Trigonal Co2SSe2 from first principles

This crystal was built from Mn2SSe2 (R-3m) by replacing Mn by Co.

How was it computed?
VASP relaxed the cell in rev-vdW-DF2, with PBE PAW potentials (S, Co, Se), a 500 eV cutoff, Gaussian smearing of 0.1 eV. That geometry also served for r2SCAN+rVV10 (VASP).

Computing times, on virtual CPUs of a shared Intel Xeon server
Method | k-points | One run
rev-vdW-DF2 (VASP) | 12×12×12 | not given
r2SCAN+rVV10 (VASP) | 12×12×12 | not given
HSE06 (VASP) | 7×7×7 | not given
PBEsol+DMFT (w2dynamics) | 12×12×12 | 6.4 min on 8 CPUs
One run is the wall time to compute the 5-atom cell from scratch, at fixed geometry with those k-points, plus any analysis of its bands, orbitals and charges, which differs between methods. DMFT's k-points and times are for primitive cells, which can have fewer atoms, and one run covers its bands and all the iterations of its loop.

The properties listed below are for a state with no moment on Co. The formation energy's elemental references include the S8 molecule. The density of states is a broadened average over interpolated bands, and can be 20% or more from the value at the Fermi level itself.

Where are the atoms?
{"space_group": "R-3m (No. 166, hexagonal axes)", "abc_angstrom": [3.391, 3.391, 23.907], "angles": [90, 90, 120], "sites": [["S", "3a", 0, 0, 0], ["Co", "6c", 0, 0, 0.3927], ["Se", "6c", 0, 0, 0.2221]]}

What does the calculation predict?
Formation energy (eV/atom): rev-vdW-DF2 gives −0.284
Volume per atom (Å³): rev-vdW-DF2 gives 15.87
Density of states at E_F (states/eV per atom): rev-vdW-DF2 gives 0.73, r2SCAN+rVV10 gives 0.58

It has no band gap in rev-vdW-DF2, and the states at the Fermi level are mainly Co d. Dynamical mean-field theory (PBEsol+DMFT in w2dynamics; U = 7.3 eV and J = 0.88 eV on Co d; a static U of 3 eV on S p and 3 eV on Se p) describes the paramagnet at 600 K. Such results depend on U and J, and some true Mott insulators stay metals. The paramagnet is a Fermi liquid. It has a mass enhancement of 1.5 and no large unscreened d moment.